Relaxed structures: CsRbAu2Se2

The outermost plane of Rb on both faces of a (010) film of CsRbAu2Se2 was replaced by Na, K or Ag. The film has 18 atoms in its cell. They relaxed, at the in-plane lattice that an earlier step gave it.

A (010) film of CsRbAu2Se2, about 11 Å thick (on the ordered crystal's own axes), relaxed in PBE (VASP):
18
Lattice="8.678 0 0 0 7.2782 0 0 0 20.168" pbc="T T F"
Se 6.041 3.639 6.403
Au 4.384 1.824 6.511
Cs 1.262 3.639 6.484
Au 4.384 5.454 6.511
Se 2.734 0 6.592
Rb 7.338 0 6.712
Rb 3.094 0 10.084
Se 7.017 0 10.084
Au 8.661 1.82 10.084
Se 1.621 3.639 10.084
Cs 5.439 3.639 10.084
Au 8.661 5.459 10.084
Rb 7.338 0 13.456
Se 2.734 0 13.576
Au 4.384 1.824 13.657
Cs 1.262 3.639 13.684
Au 4.384 5.454 13.657
Se 6.041 3.639 13.764

A (010) film of CsRbAu2Se2, about 11 Å thick (on the ordered crystal's own axes), with Na for the outermost Rb, relaxed in PBE (VASP):
18
Lattice="8.678 0 0 0 7.2782 0 0 0 20.3617" pbc="T T F"
Cs 1.265 3.639 6.506
Se 6.221 3.639 6.535
Au 4.55 1.847 6.624
Au 4.55 5.431 6.624
Se 2.934 0 6.704
Na 6.678 0 7.369
Rb 3.011 0 10.181
Se 7.026 0 10.181
Au 8.655 1.836 10.181
Se 1.621 3.639 10.181
Cs 5.416 3.639 10.181
Au 8.655 5.443 10.181
Na 6.678 0 12.993
Se 2.934 0 13.658
Au 4.55 1.847 13.737
Au 4.55 5.431 13.737
Se 6.221 3.639 13.826
Cs 1.265 3.639 13.856

A (010) film of CsRbAu2Se2, about 11 Å thick (on the ordered crystal's own axes), with K for the outermost Rb, relaxed in PBE (VASP):
18
Lattice="8.678 0 0 0 7.2782 0 0 0 20.3617" pbc="T T F"
Se 6.091 3.639 6.517
Au 4.427 1.829 6.619
Cs 1.269 3.639 6.556
Au 4.427 5.449 6.619
Se 2.784 0 6.694
K 7.193 0 6.965
Rb 3.071 0 10.181
Se 7.004 0 10.181
Au 8.647 1.822 10.181
Se 1.607 3.639 10.181
Cs 5.421 3.639 10.181
Au 8.647 5.456 10.181
K 7.193 0 13.397
Se 2.784 0 13.667
Au 4.427 1.829 13.742
Au 4.427 5.449 13.742
Cs 1.269 3.639 13.806
Se 6.091 3.639 13.845

A (010) film of CsRbAu2Se2, about 11 Å thick (on the ordered crystal's own axes), with Ag for the outermost Rb, relaxed in PBE (VASP):
18
Lattice="8.678 0 0 0 7.2782 0 0 0 20.3617" pbc="T T F"
Se 6.446 3.639 5.809
Au 4.86 1.88 6.261
Cs 1.373 3.639 6.306
Au 4.86 5.398 6.261
Se 3.317 0 6.774
Ag 5.544 0 8.204
Rb 2.646 0 10.181
Se 7.08 0 10.181
Au 8.612 1.907 10.181
Se 1.63 3.639 10.181
Cs 5.399 3.639 10.181
Au 8.612 5.372 10.181
Ag 5.544 0 12.157
Se 3.317 0 13.588
Au 4.86 1.88 14.101
Cs 1.373 3.639 14.056
Au 4.86 5.398 14.101
Se 6.446 3.639 14.553
